Relaxed structures: GeO2

In GeO2, a fraction x of the Ge atoms was replaced by Si. Every composition used one cell of 9 atoms with 3 of these sites, and the atoms and the lattice relaxed.

GeO2 (C2/m), relaxed in vdW-DF3-opt1 (Quantum ESPRESSO):
{"group": "C2/m", "cell": {"a": 13.735, "b": 2.893, "c": 4.512, "beta": 92.82}, "sites": [["Ge", "2a", 0, 0, 0], ["Ge", "4i", 0.1586, 0.5, 0.528], ["O", "4i", 0.0637, 0.5, 0.8196], ["O", "4i", 0.0971, 0, 0.3179], ["O", "4i", 0.2274, 0, 0.7177]]}

GeO2 (C2/m), relaxed in r2SCAN0 (our DFT code):
{"group": "C2/m", "cell": {"a": 13.527, "b": 2.843, "c": 4.454, "beta": 92.61}, "sites": [["Ge", "2a", 0, 0, 0], ["Ge", "4i", 0.1584, 0.5, 0.5263], ["O", "4i", 0.0634, 0.5, 0.8175], ["O", "4i", 0.0971, 0, 0.3158], ["O", "4i", 0.2269, 0, 0.7121]]}

Si2GeO6 (Cm), relaxed in PBEsol (our DFT code):
{"group": "Cm", "cell": {"a": 13.226, "b": 2.743, "c": 4.341, "beta": 92.67}, "sites": [["Ge", "2a", 0.1581, 0.5, 0.5252], ["O", "2a", 0.0584, 0.5, 0.8258], ["O", "2a", 0.0938, 0, 0.3036], ["O", "2a", 0.2324, 0, 0.7179], ["O", "2a", 0.2795, 0.5, 0.2854], ["O", "2a", 0.4026, 0.5, 0.6855], ["O", "2a", 0.4358, 0, 0.1848], ["Si", "2a", 0.3432, 0, 0.4723], ["Si", "2a", 0.4962, 0.5, 0.9994]]}

Si2GeO6 (Cm), relaxed in HSE06 (our DFT code):
{"group": "Cm", "cell": {"a": 13.164, "b": 2.728, "c": 4.329, "beta": 92.65}, "sites": [["Ge", "2a", 0.1579, 0.5, 0.5251], ["O", "2a", 0.0585, 0.5, 0.8256], ["O", "2a", 0.0939, 0, 0.3039], ["O", "2a", 0.232, 0, 0.7146], ["O", "2a", 0.2795, 0.5, 0.2883], ["O", "2a", 0.4027, 0.5, 0.6856], ["O", "2a", 0.4359, 0, 0.1849], ["Si", "2a", 0.3432, 0, 0.4726], ["Si", "2a", 0.4963, 0.5, 0.9996]]}

SiO2 (C2/m), relaxed in r2SCAN0 (our DFT code):
{"group": "C2/m", "cell": {"a": 12.791, "b": 2.652, "c": 4.239, "beta": 92.33}, "sites": [["O", "4i", 0.0635, 0.5, 0.8163], ["O", "4i", 0.0978, 0, 0.3147], ["O", "4i", 0.2266, 0, 0.7108], ["Si", "2a", 0, 0, 0], ["Si", "4i", 0.1588, 0.5, 0.5258]]}
